Relaxed structures from a DFT study of As on P's site in GaP (F-43m)

They can include metastable forms and reference structures, such as a clean host or a free molecule. Learned potentials proposed many of the starting structures, and made any amorphous part.

A periodic cell (AsGa27P26), relaxed in r2SCAN:
54
Lattice="-8.178 0 8.178 0 8.178 8.178 -8.178 8.178 0" pbc="T T T"
Ga -2.726 0.004 2.725
Ga -5.448 2.729 2.726
Ga -8.175 5.452 2.724
Ga -0.028 2.76 2.756
Ga -5.416 8.148 2.758
P -4.085 4.09 4.088
P -6.814 6.808 4.097
P -9.546 9.54 4.097
Ga -5.45 0.004 5.449
Ga -8.175 2.727 5.448
Ga -2.723 2.729 5.451
Ga -10.902 5.455 5.452
Ga -5.45 5.454 5.451
Ga -8.175 8.182 5.453
P -6.816 4.098 6.807
P -9.538 6.815 6.814
P -4.085 6.815 6.814
P -12.255 9.54 6.806
P -6.812 9.542 6.816
P -9.538 12.268 6.814
Ga -5.419 2.76 8.145
Ga -0.031 8.148 8.143
Ga -10.903 2.728 8.178
Ga -13.628 5.454 8.178
Ga -8.175 5.457 8.178
Ga -2.724 5.454 8.177
Ga -10.9 8.181 8.178
Ga -5.449 8.18 8.176
Ga -8.177 10.907 8.177
P -9.545 4.097 9.538
P -12.255 6.807 9.539
P -6.812 6.817 9.541
As -14.99 9.539 9.54
P -9.537 9.541 9.54
P -4.087 9.541 9.54
P -12.257 12.275 9.543
P -6.811 12.266 9.54
P -9.547 14.986 9.543
Ga -10.901 5.455 10.902
Ga -5.45 5.457 10.902
Ga -8.177 8.18 10.903
Ga -10.9 10.906 10.902
P -9.537 6.815 12.267
P -12.257 9.544 12.274
P -6.812 9.541 12.264
P -14.987 12.275 12.274
P -9.539 12.268 12.267
P -12.264 14.994 12.267
Ga -8.175 5.454 13.629
Ga -10.901 8.181 13.628
Ga -13.628 10.906 13.631
P -9.545 9.544 14.985
P -12.264 12.268 14.993
P -14.988 14.986 14.984

A periodic cell (AsGa64P63), relaxed in r2SCAN:
128
Lattice="-10.904 0 10.904 0 10.904 10.904 -10.904 10.904 0" pbc="T T T"
Ga -2.726 2.726 0
Ga -5.452 5.452 0
Ga -8.178 8.178 -0.001
Ga -2.725 -0.001 2.726
Ga -5.45 2.726 2.725
Ga -8.178 5.455 2.726
Ga -2.733 5.459 2.726
Ga -10.905 8.179 2.726
Ga -5.447 8.173 2.725
Ga -0.035 2.762 2.761
Ga -8.143 10.87 2.761
P -4.089 4.09 4.09
P -6.813 6.816 4.09
P -9.54 9.53 4.1
P -12.279 12.269 4.1
Ga -5.453 0.001 5.451
Ga -8.179 2.726 5.454
Ga -2.732 2.727 5.458
Ga -10.904 5.452 5.452
Ga -5.452 5.453 5.452
Ga -0.001 5.459 5.459
Ga -13.63 8.179 5.452
Ga -8.179 8.172 5.457
Ga -2.726 8.179 5.452
Ga -10.905 10.905 5.451
Ga -5.447 10.904 5.458
Ga -8.179 13.63 5.452
P -6.814 4.09 6.815
P -9.543 6.815 6.815
P -4.089 6.815 6.815
P -12.267 9.541 6.816
P -6.815 9.539 6.814
P -14.992 12.264 6.815
P -9.541 12.266 6.813
P -12.269 14.993 6.815
Ga -8.178 -0.001 8.178
Ga -10.904 2.727 8.178
Ga -5.446 2.727 8.172
Ga -13.63 5.453 8.178
Ga -8.178 5.459 8.171
Ga -2.726 5.453 8.178
Ga -16.356 8.178 8.178
Ga -10.904 8.178 8.178
Ga -5.453 8.179 8.178
Ga 0 8.172 8.171
Ga -13.63 10.904 8.178
Ga -8.178 10.904 8.176
Ga -2.733 10.904 8.171
Ga -10.904 13.63 8.176
Ga -5.453 13.63 8.178
Ga -8.178 16.355 8.178
P -9.539 4.101 9.529
P -12.267 6.815 9.542
P -6.815 6.815 9.54
P -14.993 9.541 9.541
P -9.54 9.541 9.541
P -4.089 9.54 9.54
P -17.708 12.268 9.529
P -12.267 12.268 9.54
P -6.815 12.266 9.541
P -14.993 14.994 9.54
P -9.542 14.993 9.541
P -12.268 17.72 9.54
Ga -8.143 2.762 10.869
Ga -10.904 5.452 10.903
Ga -5.445 5.46 10.903
Ga -13.63 8.178 10.904
Ga -8.179 8.177 10.904
Ga -2.732 8.173 10.904
Ga -16.357 10.905 10.903
Ga -10.904 10.905 10.904
Ga -5.451 10.904 10.903
Ga -0.036 10.871 10.868
Ga -13.631 13.63 10.903
Ga -8.178 13.631 10.903
Ga -10.905 16.359 10.903
P -12.279 4.101 12.268
P -14.994 6.815 12.265
P -9.541 6.812 12.267
P -17.709 9.53 12.267
P -12.268 9.541 12.268
P -6.816 9.541 12.266
As -20.445 12.268 12.267
P -14.995 12.267 12.267
P -9.541 12.267 12.267
P -4.087 12.265 12.267
P -17.706 15.005 12.265
P -12.268 14.993 12.266
P -6.815 14.993 12.268
P -14.993 17.719 12.27
P -9.542 17.722 12.267
P -12.278 20.433 12.265
Ga -8.178 5.452 13.63
Ga -10.904 8.177 13.63
Ga -5.453 8.179 13.629
Ga -13.632 10.904 13.63
Ga -8.178 10.905 13.63
Ga -16.357 13.631 13.63
Ga -10.905 13.631 13.63
Ga -13.631 16.356 13.63
P -12.268 6.815 14.994
P -14.994 9.539 14.994
P -9.542 9.541 14.993
P -17.708 12.266 15.004
P -12.267 12.266 14.993
P -6.816 12.268 14.992
P -20.447 15.005 15.005
P -14.993 14.992 14.993
P -9.54 14.993 14.993
P -17.719 17.719 14.993
P -12.267 17.718 14.993
P -14.994 20.445 14.992
Ga -8.179 8.178 16.355
Ga -10.904 10.904 16.358
Ga -13.63 13.63 16.356
Ga -16.357 16.357 16.356
P -12.268 9.54 17.72
P -14.993 12.27 17.719
P -9.541 12.267 17.722
P -17.719 14.993 17.719
P -12.267 14.992 17.719
P -20.442 17.719 17.719
P -14.993 17.719 17.718
P -17.719 20.444 17.718
P -12.28 12.266 20.433
P -14.993 14.992 20.445
P -17.719 17.718 20.444
P -20.447 20.433 20.434

A periodic cell (AsGa27P26), relaxed in HSE06:
54
Lattice="-8.178 0 8.178 0 8.178 8.178 -8.178 8.178 0" pbc="T T T"
Ga -2.726 0.004 2.725
Ga -5.448 2.729 2.726
Ga -8.175 5.452 2.724
Ga -0.028 2.76 2.756
Ga -5.416 8.148 2.758
P -4.085 4.09 4.088
P -6.814 6.808 4.097
P -9.546 9.54 4.097
Ga -5.45 0.004 5.449
Ga -8.175 2.727 5.448
Ga -2.723 2.729 5.451
Ga -10.902 5.455 5.452
Ga -5.45 5.454 5.451
Ga -8.175 8.182 5.453
P -6.816 4.098 6.807
P -9.538 6.815 6.814
P -4.085 6.815 6.814
P -12.255 9.54 6.806
P -6.812 9.542 6.816
P -9.538 12.268 6.814
Ga -5.419 2.76 8.145
Ga -0.031 8.148 8.143
Ga -10.903 2.728 8.178
Ga -13.628 5.454 8.178
Ga -8.175 5.457 8.178
Ga -2.724 5.454 8.177
Ga -10.9 8.181 8.178
Ga -5.449 8.18 8.176
Ga -8.177 10.907 8.177
P -9.545 4.097 9.538
P -12.255 6.807 9.539
P -6.812 6.817 9.541
As -14.99 9.539 9.54
P -9.537 9.541 9.54
P -4.087 9.541 9.54
P -12.257 12.275 9.543
P -6.811 12.266 9.54
P -9.547 14.986 9.543
Ga -10.901 5.455 10.902
Ga -5.45 5.457 10.902
Ga -8.177 8.18 10.903
Ga -10.9 10.906 10.902
P -9.537 6.815 12.267
P -12.257 9.544 12.274
P -6.812 9.541 12.264
P -14.987 12.275 12.274
P -9.539 12.268 12.267
P -12.264 14.994 12.267
Ga -8.175 5.454 13.629
Ga -10.901 8.181 13.628
Ga -13.628 10.906 13.631
P -9.545 9.544 14.985
P -12.264 12.268 14.993
P -14.988 14.986 14.984

A periodic cell (AsGa27P26), relaxed in DD-RSH-CAM:
54
Lattice="-8.178 0 8.178 0 8.178 8.178 -8.178 8.178 0" pbc="T T T"
Ga -2.726 0.004 2.725
Ga -5.448 2.729 2.726
Ga -8.175 5.452 2.724
Ga -0.028 2.76 2.756
Ga -5.416 8.148 2.758
P -4.085 4.09 4.088
P -6.814 6.808 4.097
P -9.546 9.54 4.097
Ga -5.45 0.004 5.449
Ga -8.175 2.727 5.448
Ga -2.723 2.729 5.451
Ga -10.902 5.455 5.452
Ga -5.45 5.454 5.451
Ga -8.175 8.182 5.453
P -6.816 4.098 6.807
P -9.538 6.815 6.814
P -4.085 6.815 6.814
P -12.255 9.54 6.806
P -6.812 9.542 6.816
P -9.538 12.268 6.814
Ga -5.419 2.76 8.145
Ga -0.031 8.148 8.143
Ga -10.903 2.728 8.178
Ga -13.628 5.454 8.178
Ga -8.175 5.457 8.178
Ga -2.724 5.454 8.177
Ga -10.9 8.181 8.178
Ga -5.449 8.18 8.176
Ga -8.177 10.907 8.177
P -9.545 4.097 9.538
P -12.255 6.807 9.539
P -6.812 6.817 9.541
As -14.99 9.539 9.54
P -9.537 9.541 9.54
P -4.087 9.541 9.54
P -12.257 12.275 9.543
P -6.811 12.266 9.54
P -9.547 14.986 9.543
Ga -10.901 5.455 10.902
Ga -5.45 5.457 10.902
Ga -8.177 8.18 10.903
Ga -10.9 10.906 10.902
P -9.537 6.815 12.267
P -12.257 9.544 12.274
P -6.812 9.541 12.264
P -14.987 12.275 12.274
P -9.539 12.268 12.267
P -12.264 14.994 12.267
Ga -8.175 5.454 13.629
Ga -10.901 8.181 13.628
Ga -13.628 10.906 13.631
P -9.545 9.544 14.985
P -12.264 12.268 14.993
P -14.988 14.986 14.984
